Relaxed structures: ScAu2AgGa2

In ScAu2AgGa2, one Sc atom in 6 was replaced by Zr or Hf. All runs used one cell of 36 atoms, in which the atoms and the lattice relaxed.

ScAu2AgGa2 (P-3m1), relaxed in PBEsol:
{"group": "P-3m1", "cell": {"a": 4.436, "c": 6.049}, "sites": [["Ag", "1b", 0, 0, 0.5], ["Au", "2d", "1/3", "2/3", 0.2458], ["Ga", "2d", "1/3", "2/3", 0.737], ["Sc", "1a", 0, 0, 0]]}

ScAu2AgGa2 (P-3m1), relaxed in HSE06:
{"group": "P-3m1", "cell": {"a": 4.469, "c": 6.19}, "sites": [["Ag", "1b", 0, 0, 0.5], ["Au", "2d", "1/3", "2/3", 0.2393], ["Ga", "2d", "1/3", "2/3", 0.7378], ["Sc", "1a", 0, 0, 0]]}

Zr substituting for Sc in ScAu2AgGa2 (P-3m1), 1 in 6, relaxed in r2SCAN:
{"group": "P-31m", "cell": {"a": 7.71, "c": 12.376}, "sites": [["Ag", "2e", 0, 0, 0.2514], ["Ag", "4h", "1/3", "2/3", 0.2506], ["Au", "6k", 0, 0.3328, 0.6197], ["Au", "6k", 0, 0.3391, 0.1227], ["Ga", "6k", 0, 0.3291, 0.8744], ["Ga", "6k", 0, 0.334, 0.3669], ["Sc", "1b", 0, 0, 0.5], ["Sc", "2c", "1/3", "2/3", 0], ["Sc", "2d", "1/3", "2/3", 0.5], ["Zr", "1a", 0, 0, 0]]}

Zr substituting for Sc in ScAu2AgGa2 (P-3m1), 1 in 6, relaxed in PBEsol:
{"group": "P-31m", "cell": {"a": 7.687, "c": 12.094}, "sites": [["Ag", "2e", 0, 0, 0.2515], ["Ag", "4h", "1/3", "2/3", 0.2507], ["Au", "6k", 0, 0.3328, 0.6214], ["Au", "6k", 0, 0.3383, 0.124], ["Ga", "6k", 0, 0.3294, 0.8719], ["Ga", "6k", 0, 0.334, 0.3669], ["Sc", "1b", 0, 0, 0.5], ["Sc", "2c", "1/3", "2/3", 0], ["Sc", "2d", "1/3", "2/3", 0.5], ["Zr", "1a", 0, 0, 0]]}

Zr substituting for Sc in ScAu2AgGa2 (P-3m1), 1 in 6, relaxed in HSE06:
{"group": "P-31m", "cell": {"a": 7.742, "c": 12.383}, "sites": [["Ag", "2e", 0, 0, 0.2516], ["Ag", "4h", "1/3", "2/3", 0.2503], ["Au", "6k", 0, 0.333, 0.6182], ["Au", "6k", 0, 0.3383, 0.1201], ["Ga", "6k", 0, 0.3296, 0.8732], ["Ga", "6k", 0, 0.3339, 0.3671], ["Sc", "1b", 0, 0, 0.5], ["Sc", "2c", "1/3", "2/3", 0], ["Sc", "2d", "1/3", "2/3", 0.5], ["Zr", "1a", 0, 0, 0]]}

Hf substituting for Sc in ScAu2AgGa2 (P-3m1), 1 in 6, relaxed in r2SCAN:
{"group": "P-31m", "cell": {"a": 7.708, "c": 12.359}, "sites": [["Ag", "2e", 0, 0, 0.2504], ["Ag", "4h", "1/3", "2/3", 0.2496], ["Au", "6k", 0, 0.333, 0.6208], ["Au", "6k", 0, 0.3337, 0.1191], ["Ga", "6k", 0, 0.3333, 0.872], ["Ga", "6k", 0, 0.3338, 0.3689], ["Hf", "1a", 0, 0, 0], ["Sc", "1b", 0, 0, 0.5], ["Sc", "2c", "1/3", "2/3", 0], ["Sc", "2d", "1/3", "2/3", 0.5]]}

Hf substituting for Sc in ScAu2AgGa2 (P-3m1), 1 in 6, relaxed in PBEsol:
{"group": "P-31m", "cell": {"a": 7.687, "c": 12.075}, "sites": [["Ag", "2e", 0, 0, 0.2505], ["Ag", "4h", "1/3", "2/3", 0.2498], ["Au", "6k", 0, 0.333, 0.6224], ["Au", "6k", 0, 0.3334, 0.121], ["Ga", "6k", 0, 0.3335, 0.8699], ["Ga", "6k", 0, 0.3338, 0.3682], ["Hf", "1a", 0, 0, 0], ["Sc", "1b", 0, 0, 0.5], ["Sc", "2c", "1/3", "2/3", 0], ["Sc", "2d", "1/3", "2/3", 0.5]]}

Hf substituting for Sc in ScAu2AgGa2 (P-3m1), 1 in 6, relaxed in HSE06:
{"group": "P-31m", "cell": {"a": 7.74, "c": 12.373}, "sites": [["Ag", "2e", 0, 0, 0.2508], ["Ag", "4h", "1/3", "2/3", 0.2496], ["Au", "6k", 0, 0.3331, 0.6189], ["Au", "6k", 0, 0.3338, 0.1176], ["Ga", "6k", 0, 0.3333, 0.8715], ["Ga", "6k", 0, 0.3338, 0.3681], ["Hf", "1a", 0, 0, 0], ["Sc", "1b", 0, 0, 0.5], ["Sc", "2c", "1/3", "2/3", 0], ["Sc", "2d", "1/3", "2/3", 0.5]]}
